Ir5Si (Cmmm)

This crystal was built from Co5Si (Cmmm) by replacing Co by Ir.

Method
The geometry is from PBEsol (our DFT code, 420 eV cutoff) under symmetry constraints. Values from the hybrid HSE06 (our DFT code) and the machine-learned potential PET-OMat-S follow a separate relaxation.

Computing times, on virtual CPUs of a shared AMD EPYC server
Method | k-points | One run
PBEsol (our DFT code) | 11×11×11 | 65 s on 1 CPU
r2SCAN (our DFT code) | 11×11×11 | 46 s on 1 CPU
MS-B86bl (VASP) | 11×11×11 | not given
HSE06 (our DFT code) | 9×9×9 | 40 s on 8 CPUs
PET-OMat-S | n/a | under 1 s on 1 CPU
One run is the wall time to compute the 6-atom cell from scratch, at fixed geometry with those k-points, plus any analysis of its bands, orbitals and charges, which differs between methods.

A machine-learned potential finds that this structure, once disturbed, distorts and gains at least 16 meV per atom. HSE06 tends to make a metal's bands too wide and its moments too large, so a GGA is often nearer to measurement. The density of states is a broadened average over interpolated bands, and can be 20% or more from the value at the Fermi level itself.

Structure
The crystal is orthorhombic (Cmmm). Its primitive cell in fractional coordinates:
a, b, c = 6.013, 6.013, 3.778 Å; α, β, γ = 90°, 90°, 142.79°
Si 0.5 0.5 0.5
Ir 0 0 0
Ir 0.6631 0.3369 0
Ir 0.3369 0.6631 0
Ir 0.8328 0.1672 0.5
Ir 0.1672 0.8328 0.5

Properties
Property | PBEsol | HSE06 | PET-OMat-S
Formation energy (eV/atom) | −0.091 | n/a | −0.074
Volume per atom (Å³) | 13.77 | 13.74 | 14.20
Bulk modulus (GPa) | 348 | n/a | 304
Density of states at E_F (states/eV per atom) | 0.82 | 0.55 | n/a
Shear modulus (GPa) | 147 | n/a | 118
Debye temperature from elasticity (K) | 378 | n/a | 341
Highest phonon at Γ (cm⁻¹) | 252 | 267 | 236

It has no band gap in PBEsol, and the states at the Fermi level are mainly Ir d. It has none in HSE06 either.

Stability
At 0 K, PBEsol finds no imaginary vibration at the zone centre, though PET-OMat-S finds it unstable, with imaginary vibration in a supercell of 48 atoms (down to 41i cm⁻¹).